Tetragonal HfZrCB from first principles

This crystal was built from HfZrCN (P4/mmm; itself made from HfN by substitution) by replacing N by B.

How was it computed?
r2SCAN: meta-GGA DFT (VASP), gave the structure
PBEsol: plane-wave DFT (Quantum ESPRESSO), relaxed for itself

Computing times, on virtual CPUs of a shared Intel Xeon server
Method | k-points | One run
r2SCAN (VASP) | 12×12×9 | not given
PBEsol (Quantum ESPRESSO) | 12×12×9 | 2 min on 1 CPU
SCAN (VASP) | 12×12×9 | not given
OFR2 (VASP) | 12×12×9 | not given
HSE06 (VASP) | 10×10×8 | not given
RPA@r2SCAN (VASP) | n/a | not given
One run is the wall time to compute the 4-atom cell from scratch, at fixed geometry with those k-points, plus any analysis of its bands, orbitals and charges, which differs between methods. HSE06 (VASP) takes its exact exchange from every second k-point along each axis. The RPA's time for a cell covers about twenty starts of its program, on the primitive cell and several k-meshes, which count as one run.

The formation energy's elemental references include diamond-cubic C. The thermal expansion is from quasi-harmonic theory to first order, for the perfect crystal. Against 74 measured crystals, r2SCAN's mean coefficient was typically 10% off, and one time in ten 30% or more. PBEsol's was no worse, at 9% and 21%. The phonons were computed in supercells, with k-meshes of their own and a smearing of 0.3 eV. The learned potential's expansion is only a rough guide: typically 10% off PBEsol's, and at times a third or more. A metal's electrons add a small part, which the learned potential leaves out. Against 8 measured crystals, r2SCAN and PBEsol were typically about a fifth too low across the c axis, and a tenth off along it. The c axis is each cell's own axis of highest symmetry.

Where are the atoms?
Tetragonal, P4/mmm (No. 123), with a = 3.372 Å, c = 4.749 Å
C 1b (0, 0, 1/2)
B 1c (1/2, 1/2, 0)
Zr 1d (1/2, 1/2, 1/2)
Hf 1a (0, 0, 0)

What is known of its stability?
At 0 K, r2SCAN finds no imaginary vibration at the zone centre. The RPA's numerical error is about 5 meV per atom in a crystal with a clear gap and 15 in one without, or at times three times that, so it doesn't resolve smaller differences. In RPA@r2SCAN (VASP), at the r2SCAN geometry, this crystal's formation energy from the elements is −0.692 eV/atom.

What does the calculation predict?
Property | Method and value
Formation energy (eV/atom) | r2SCAN gives −0.761, PBEsol gives −0.671
Volume per atom (Å³) | r2SCAN gives 13.50, PBEsol gives 13.18
Mean linear thermal expansion coefficient at 300 K (10⁻⁶/K) | r2SCAN gives 6.14, PBEsol gives 5.85
Thermal expansion coefficient across the c axis at 300 K (10⁻⁶/K) | r2SCAN gives 5.87, PBEsol gives 5.64

It has no band gap in r2SCAN. It has none in HSE06 either. The machine-learned potential PET-OMAD-S disagrees on the mean linear thermal expansion coefficient at 300 K, giving 7.90 × 10⁻⁶/K.